Relaxed structures: LiTiS2

One point defect at a time was put into LiTiS2: Ti vacancy; Li-on-Ti antisite. The perfect cell has 52 atoms. Its lattice was held, and the atoms relaxed.

LiTiS2 (R-3m), relaxed in r2SCAN:
{"group": "R-3m", "cell": {"a": 3.465, "c": 18.376}, "sites": [["Li", "3a", 0, 0, 0], ["S", "6c", 0, 0, 0.2455], ["Ti", "3b", 0, 0, 0.5]]}

LiTiS2 (R-3m), relaxed in r2SCAN+rVV10:
{"group": "R-3m", "cell": {"a": 3.451, "c": 18.285}, "sites": [["Li", "3a", 0, 0, 0], ["S", "6c", 0, 0, 0.246], ["Ti", "3b", 0, 0, 0.5]]}

A neutral Ti vacancy in LiTiS2 (R-3m), 52-atom cell, relaxed in r2SCAN:
{"group": "R-3", "cell": {"a": 12.492, "c": 18.376}, "sites": [["Li", "3b", 0, 0, 0.5], ["Li", "18f", 0.0243, 0.4353, 0.1696], ["Li", "18f", 0.0493, 0.8755, 0.8385], ["S", "6c", 0, 0, 0.2555], ["S", "18f", 0.0254, 0.4375, 0.4121], ["S", "18f", 0.0271, 0.4373, 0.9229], ["S", "18f", 0.0491, 0.8699, 0.5892], ["S", "18f", 0.0536, 0.8685, 0.0797], ["Ti", "18f", 0.0362, 0.4403, 0.6663], ["Ti", "18f", 0.0464, 0.8673, 0.3339]]}

A neutral Ti vacancy in LiTiS2 (R-3m), 52-atom cell, relaxed in PBEsol:
{"group": "R-3", "cell": {"a": 12.28, "c": 18.286}, "sites": [["Li", "3a", 0, 0, 0], ["Li", "18f", 0.0231, 0.5881, 0.6702], ["Li", "18f", 0.0494, 0.1746, 0.3382], ["S", "6c", 0, 0, 0.2446], ["S", "18f", 0.026, 0.5886, 0.9128], ["S", "18f", 0.0277, 0.5903, 0.4221], ["S", "18f", 0.0491, 0.1797, 0.0879], ["S", "18f", 0.0523, 0.1821, 0.5793], ["Ti", "18f", 0.0344, 0.5941, 0.1666], ["Ti", "18f", 0.0467, 0.1791, 0.8344]]}

A neutral Ti vacancy in LiTiS2 (R-3m), 52-atom cell, relaxed in r2SCAN+rVV10:
{"group": "R-3", "cell": {"a": 12.441, "c": 18.285}, "sites": [["Li", "3b", 0, 0, 0.5], ["Li", "18f", 0.024, 0.4354, 0.1695], ["Li", "18f", 0.0493, 0.8752, 0.8381], ["S", "6c", 0, 0, 0.2552], ["S", "18f", 0.0256, 0.4375, 0.4126], ["S", "18f", 0.0273, 0.4372, 0.9224], ["S", "18f", 0.0492, 0.8697, 0.5886], ["S", "18f", 0.0532, 0.8692, 0.0799], ["Ti", "18f", 0.0362, 0.4404, 0.6663], ["Ti", "18f", 0.0467, 0.8675, 0.334]]}

A neutral Li-on-Ti antisite in LiTiS2 (R-3m), 52-atom cell, relaxed in r2SCAN:
{"group": "R-3", "cell": {"a": 12.492, "c": 18.376}, "sites": [["Li", "3a", 0, 0, 0], ["Li", "3b", 0, 0, 0.5], ["Li", "18f", 0.0241, 0.4354, 0.1689], ["Li", "18f", 0.0497, 0.8747, 0.8372], ["S", "6c", 0, 0, 0.2556], ["S", "18f", 0.0255, 0.4367, 0.4126], ["S", "18f", 0.0269, 0.4373, 0.9226], ["S", "18f", 0.049, 0.8702, 0.5886], ["S", "18f", 0.0529, 0.8682, 0.0796], ["Ti", "18f", 0.0305, 0.4383, 0.6667], ["Ti", "18f", 0.0452, 0.8659, 0.3337]]}

A neutral Li-on-Ti antisite in LiTiS2 (R-3m), 52-atom cell, relaxed in PBEsol:
{"group": "R-3", "cell": {"a": 12.28, "c": 18.286}, "sites": [["Li", "3a", 0, 0, 0], ["Li", "3b", 0, 0, 0.5], ["Li", "18f", 0.0237, 0.5887, 0.6691], ["Li", "18f", 0.0498, 0.1754, 0.3375], ["S", "6c", 0, 0, 0.2451], ["S", "18f", 0.0263, 0.5892, 0.913], ["S", "18f", 0.0272, 0.5896, 0.4216], ["S", "18f", 0.0491, 0.1789, 0.0874], ["S", "18f", 0.0526, 0.184, 0.5796], ["Ti", "18f", 0.0283, 0.5913, 0.1668], ["Ti", "18f", 0.0465, 0.1789, 0.834]]}

A neutral Li-on-Ti antisite in LiTiS2 (R-3m), 52-atom cell, relaxed in r2SCAN+rVV10:
{"group": "R-3", "cell": {"a": 12.441, "c": 18.285}, "sites": [["Li", "3a", 0, 0, 0], ["Li", "3b", 0, 0, 0.5], ["Li", "18f", 0.0242, 0.4355, 0.1688], ["Li", "18f", 0.0497, 0.8745, 0.8369], ["S", "6c", 0, 0, 0.2552], ["S", "18f", 0.0257, 0.4367, 0.4131], ["S", "18f", 0.027, 0.4373, 0.9221], ["S", "18f", 0.049, 0.8702, 0.588], ["S", "18f", 0.0527, 0.8685, 0.08], ["Ti", "18f", 0.0304, 0.4384, 0.6667], ["Ti", "18f", 0.0454, 0.8661, 0.3337]]}
